Ba4Cd2Sb3P (Cm)

This crystal was derived from Ba2ZnAs2 (Ibam) by replacing 25% of the As by P in an ordered pattern, then replacing As by Sb, then replacing Zn by Cd.

Method
Structure relaxed by r2SCAN in our DFT code. Relaxed separately: the hybrid HSE06 (our DFT code) and PBEsol (our DFT code).

Computing times, on virtual CPUs of a shared AMD EPYC server
Method | k-points | One run
r2SCAN (our DFT code) | 6×6×6 | 3 min on 2 CPUs
PBEsol (our DFT code) | 6×6×6 | 3.1 min on 1 CPU
r2SCAN+rVV10 (our DFT code) | 6×6×6 | 92 s on 2 CPUs
mTASK (VASP) | 6×6×6 | not given
PBE0-1/3 (VASP) | 3×3×3 | not given
HSE06 (our DFT code) | 6×6×6 | 89 s on 16 CPUs
One run is the wall time to compute the 10-atom cell from scratch, at fixed geometry with those k-points, plus any analysis of its bands, orbitals and charges, which differs between methods. Semilocal runs correct the energies, forces and stresses of PBE0-1/3 (VASP) for a coarse k-mesh, and a single run's time leaves them out.

Spin-orbit coupling is left out of the properties listed below, though the crystal holds Sb. The formation energy's elemental references include orthorhombic P.

Structure
The crystal is monoclinic (Cm). Its primitive cell in POSCAR format:
Ba4Cd2Sb3P
1.0
-3.8098 7.1119 3.5092
3.8098 -7.1119 3.5092
3.5639 6.9893 -3.5092
Cd P Sb Ba
2 1 3 4
Direct
0.7457 0.7424 0.013
0.2706 0.2673 0.013
0.6079 0.7261 0.334
0.3841 0.277 0.661
0.8861 0.2118 0.0979
0.1182 0.7915 0.9097
0.8487 0.7041 0.5528
0.1368 0.3092 0.446
0.6338 0.1694 0.8032
0.3682 0.8011 0.1693

Stability
At 0 K, r2SCAN finds no imaginary vibration at the zone centre.

Properties
Property | Method and value
Band gap (eV) | r2SCAN gives 0.73, HSE06 gives 0.97, PBEsol gives 0.40
Formation energy (eV/atom) | r2SCAN gives −1.052, HSE06 gives −0.996, PBEsol gives −0.864
Volume per atom (Å³) | r2SCAN gives 36.48, HSE06 gives 36.33, PBEsol gives 34.85
Harmonic-mean electron mass (m_e) | r2SCAN gives 0.769, HSE06 gives 0.700

In r2SCAN the gap is indirect; the valence edge is mainly Sb p. PBE0-1/3 typically makes a semiconductor's gap 1.1 eV too wide. The hybrid PBE0-1/3 in the program VASP disagrees on the band gap, giving 1.96 eV. mTASK in the program VASP disagrees on the band gap, giving 1.51 eV.